Relaxed structures: FePt2Ni6

In FePt2Ni6, every Ni atom was replaced by Mn, Co or Pd. Each began in the structure of FePt2Ni6, and the atoms and the lattice relaxed within its symmetry.

FePt2Ni6 (C2/m), spin-polarized, relaxed in PBEsol:
{"group": "C2/m", "cell": {"a": 8.131, "b": 3.575, "c": 7.652, "beta": 109.49}, "sites": [["Fe", "2a", 0, 0, 0], ["Ni", "4i", 0.0051, 0, 0.6833], ["Ni", "4i", 0.1574, 0.5, 0.2084], ["Ni", "4i", 0.169, 0.5, 0.897], ["Pt", "4i", 0.1681, 0.5, 0.5658]]}

FePt2Mn6 (C2/m), spin-polarized, not the ground state, relaxed in PBEsol (doubtful):
{"group": "C2/m", "cell": {"a": 8.159, "b": 3.6, "c": 7.719, "beta": 109.64}, "sites": [["Fe", "2a", 0, 0, 0], ["Mn", "4i", 0.0057, 0, 0.685], ["Mn", "4i", 0.1604, 0.5, 0.8936], ["Mn", "4i", 0.1639, 0.5, 0.1961], ["Pt", "4i", 0.1715, 0.5, 0.5705]]}

FePt2Co6 (C2/m), spin-polarized, relaxed in PBEsol:
{"group": "C2/m", "cell": {"a": 8.114, "b": 3.577, "c": 7.681, "beta": 108.97}, "sites": [["Co", "4i", 0.0041, 0, 0.6863], ["Co", "4i", 0.1631, 0.5, 0.2067], ["Co", "4i", 0.1661, 0.5, 0.8957], ["Fe", "2a", 0, 0, 0], ["Pt", "4i", 0.1687, 0.5, 0.5683]]}

FePt2Mn6 (C2/m), held on the lattice of FePt2Ni6, spin-polarized, relaxed in r2SCAN:
{"group": "C2/m", "cell": {"a": 8.19, "b": 3.596, "c": 7.697, "beta": 109.33}, "sites": [["Fe", "2a", 0, 0, 0], ["Mn", "4i", 0.0012, 0, 0.6726], ["Mn", "4i", 0.1592, 0.5, 0.2141], ["Mn", "4i", 0.1668, 0.5, 0.8997], ["Pt", "4i", 0.1702, 0.5, 0.5699]]}

FePt2Mn6 (C2/m), held on the lattice of FePt2Ni6, spin-polarized, relaxed in PBEsol (doubtful):
{"group": "C2/m", "cell": {"a": 8.131, "b": 3.575, "c": 7.652, "beta": 109.49}, "sites": [["Fe", "2a", 0, 0, 0], ["Mn", "4i", 0.007, 0, 0.6882], ["Mn", "4i", 0.1586, 0.5, 0.8931], ["Mn", "4i", 0.1643, 0.5, 0.1997], ["Pt", "4i", 0.1704, 0.5, 0.57]]}
